Relaxed structures: TaPdZn2

Films of TaPdZn2 with (110) faces were cut to different thicknesses. Each has the bulk's composition, and bare surfaces. Indices refer to the conventional cell of the ordered crystal (P4/mmm). The in-plane lattice was held at the bulk's, and all atoms relaxed.

The (110) surface of TaPdZn2 (P4/mmm), 4.1 Å film, relaxed in r2SCAN:
8
Lattice="7.0201 0 0 0 4.1119 0 0 0 15.026" pbc="T T F"
Zn 1.948 0 6.485
Zn 5.072 0 6.485
Pd 3.51 2.056 6.45
Ta 0 2.056 6.634
Ta 0 0 8.392
Zn 1.948 2.056 8.541
Zn 5.072 2.056 8.541
Pd 3.51 0 8.576

The (110) surface of TaPdZn2 (P4/mmm), 4.1 Å film, relaxed in PBEsol:
8
Lattice="6.9955 0 0 0 4.086 0 0 0 15.026" pbc="T T F"
Zn 1.931 0 6.467
Zn 5.065 0 6.467
Pd 3.498 2.043 6.484
Ta 0 2.043 6.638
Ta 0 0 8.388
Pd 3.498 0 8.542
Zn 1.931 2.043 8.559
Zn 5.065 2.043 8.559

The (110) surface of TaPdZn2 (P4/mmm), 4.1 Å film, relaxed in r2SCAN+SOC:
8
Lattice="7.0139 0 0 0 4.1137 0 0 0 15.026" pbc="T T F"
Zn 1.946 0 6.482
Zn 5.067 0 6.482
Pd 3.507 2.057 6.451
Ta 0 2.057 6.633
Ta 0 0 8.393
Zn 1.946 2.057 8.544
Zn 5.067 2.057 8.544
Pd 3.507 0 8.575

The (110) surface of TaPdZn2 (P4/mmm), 6.1 Å film, relaxed in r2SCAN:
12
Lattice="7.0201 0 0 0 4.1119 0 0 0 17.052" pbc="T T F"
Zn 1.926 0 6.4
Zn 5.094 0 6.4
Pd 3.51 2.056 6.412
Ta 0 2.056 6.772
Ta 0 0 8.526
Pd 3.51 0 8.526
Zn 2.032 2.056 8.526
Zn 4.988 2.056 8.526
Ta 0 2.056 10.28
Pd 3.51 2.056 10.64
Zn 1.926 0 10.652
Zn 5.094 0 10.652

The (110) surface of TaPdZn2 (P4/mmm), 6.1 Å film, relaxed in PBEsol:
12
Lattice="6.9955 0 0 0 4.086 0 0 0 17.052" pbc="T T F"
Zn 1.91 0 6.411
Zn 5.086 0 6.411
Pd 3.498 2.043 6.438
Ta 0 2.043 6.756
Ta 0 0 8.526
Pd 3.498 0 8.526
Zn 2.008 2.043 8.526
Zn 4.988 2.043 8.526
Ta 0 2.043 10.296
Zn 1.91 0 10.64
Zn 5.086 0 10.64
Pd 3.498 2.043 10.614

The (110) surface of TaPdZn2 (P4/mmm), 6.1 Å film, relaxed in r2SCAN+SOC:
12
Lattice="7.0139 0 0 0 4.1137 0 0 0 17.052" pbc="T T F"
Zn 1.923 0 6.402
Zn 5.091 0 6.402
Pd 3.507 2.057 6.414
Ta 0 2.057 6.761
Ta 0 0 8.526
Pd 3.507 0 8.526
Zn 2.024 2.057 8.526
Zn 4.99 2.057 8.526
Ta 0 2.057 10.291
Pd 3.507 2.057 10.637
Zn 1.923 0 10.65
Zn 5.091 0 10.65

The (110) surface of TaPdZn2 (P4/mmm), 8.1 Å film, relaxed in r2SCAN:
16
Lattice="7.0201 0 0 0 4.1119 0 0 0 19.0779" pbc="T T F"
Zn 1.915 0 6.412
Zn 5.105 0 6.412
Pd 3.51 2.056 6.438
Ta 0 2.056 6.63
Ta 0 0 8.471
Pd 3.51 0 8.516
Zn 1.929 2.056 8.502
Zn 5.091 2.056 8.502
Zn 1.929 0 10.576
Zn 5.091 0 10.576
Ta 0 2.056 10.607
Pd 3.51 2.056 10.562
Ta 0 0 12.448
Pd 3.51 0 12.639
Zn 1.915 2.056 12.666
Zn 5.105 2.056 12.666

The (110) surface of TaPdZn2 (P4/mmm), 8.1 Å film, relaxed in PBEsol:
16
Lattice="6.9955 0 0 0 4.086 0 0 0 19.0779" pbc="T T F"
Zn 1.904 0 6.42
Zn 5.091 0 6.42
Pd 3.498 2.043 6.471
Ta 0 2.043 6.634
Ta 0 0 8.472
Pd 3.498 0 8.519
Zn 1.913 2.043 8.514
Zn 5.082 2.043 8.514
Zn 1.913 0 10.564
Zn 5.082 0 10.564
Ta 0 2.043 10.606
Pd 3.498 2.043 10.559
Ta 0 0 12.444
Pd 3.498 0 12.607
Zn 1.904 2.043 12.658
Zn 5.091 2.043 12.658

The (110) surface of TaPdZn2 (P4/mmm), 8.1 Å film, relaxed in r2SCAN+SOC:
16
Lattice="7.0139 0 0 0 4.1137 0 0 0 19.0779" pbc="T T F"
Zn 1.912 0 6.411
Zn 5.102 0 6.411
Pd 3.507 2.057 6.438
Ta 0 2.057 6.627
Ta 0 0 8.473
Pd 3.507 0 8.514
Zn 1.927 2.057 8.503
Zn 5.087 2.057 8.503
Zn 1.927 0 10.575
Zn 5.087 0 10.575
Ta 0 2.057 10.605
Pd 3.507 2.057 10.564
Ta 0 0 12.451
Pd 3.507 0 12.64
Zn 1.912 2.057 12.667
Zn 5.102 2.057 12.667

The (110) surface of TaPdZn2 (P4/mmm), 10.1 Å film, relaxed in r2SCAN:
20
Lattice="7.0201 0 0 0 4.1119 0 0 0 21.1039" pbc="T T F"
Zn 1.908 0 6.389
Zn 5.112 0 6.389
Pd 3.51 2.056 6.424
Ta 0 2.056 6.643
Ta 0 0 8.484
Pd 3.51 0 8.489
Zn 1.933 2.056 8.499
Zn 5.087 2.056 8.499
Zn 1.9 0 10.552
Zn 5.12 0 10.552
Ta 0 2.056 10.552
Pd 3.51 2.056 10.552
Ta 0 0 12.62
Pd 3.51 0 12.615
Zn 1.933 2.056 12.605
Zn 5.087 2.056 12.605
Ta 0 2.056 14.461
Zn 1.908 0 14.715
Zn 5.112 0 14.715
Pd 3.51 2.056 14.68

The (110) surface of TaPdZn2 (P4/mmm), 10.1 Å film, relaxed in PBEsol:
20
Lattice="6.9955 0 0 0 4.086 0 0 0 21.1039" pbc="T T F"
Zn 1.897 0 6.405
Zn 5.099 0 6.405
Pd 3.498 2.043 6.46
Ta 0 2.043 6.655
Ta 0 0 8.488
Pd 3.498 0 8.5
Zn 1.918 2.043 8.513
Zn 5.077 2.043 8.513
Zn 1.887 0 10.552
Zn 5.109 0 10.552
Ta 0 2.043 10.552
Pd 3.498 2.043 10.552
Ta 0 0 12.616
Pd 3.498 0 12.604
Zn 1.918 2.043 12.591
Zn 5.077 2.043 12.591
Ta 0 2.043 14.449
Pd 3.498 2.043 14.644
Zn 1.897 0 14.699
Zn 5.099 0 14.699

The (110) surface of TaPdZn2 (P4/mmm), 10.1 Å film, relaxed in r2SCAN+SOC:
20
Lattice="7.0139 0 0 0 4.1137 0 0 0 21.1039" pbc="T T F"
Zn 1.906 0 6.39
Zn 5.107 0 6.39
Pd 3.507 2.057 6.424
Ta 0 2.057 6.636
Ta 0 0 8.482
Pd 3.507 0 8.49
Zn 1.929 2.057 8.498
Zn 5.085 2.057 8.498
Zn 1.897 0 10.552
Zn 5.117 0 10.552
Ta 0 2.057 10.552
Pd 3.507 2.057 10.552
Ta 0 0 12.622
Pd 3.507 0 12.614
Zn 1.929 2.057 12.606
Zn 5.085 2.057 12.606
Ta 0 2.057 14.468
Zn 1.906 0 14.714
Zn 5.107 0 14.714
Pd 3.507 2.057 14.68
